Relaxed structures: Ba2CdIn

In Ba2CdIn, a fraction x of the Cd atoms was replaced by Na. Every composition used one cell of 12 atoms with 3 of these sites, and the atoms and the lattice relaxed.

Ba2CdIn (Immm), relaxed in PBEsol:
{"group": "Immm", "cell": {"a": 5.878, "b": 5.881, "c": 8.331}, "sites": [["Ba", "4j", 0, 0.5, 0.25], ["Cd", "2a", 0, 0, 0], ["In", "2c", 0, 0, 0.5]]}

Ba2NaIn (Immm), relaxed in PBEsol:
{"group": "Immm", "cell": {"a": 6.07, "b": 6.074, "c": 8.548}, "sites": [["Ba", "4j", 0, 0.5, 0.2499], ["In", "2c", 0, 0, 0.5], ["Na", "2a", 0, 0, 0]]}
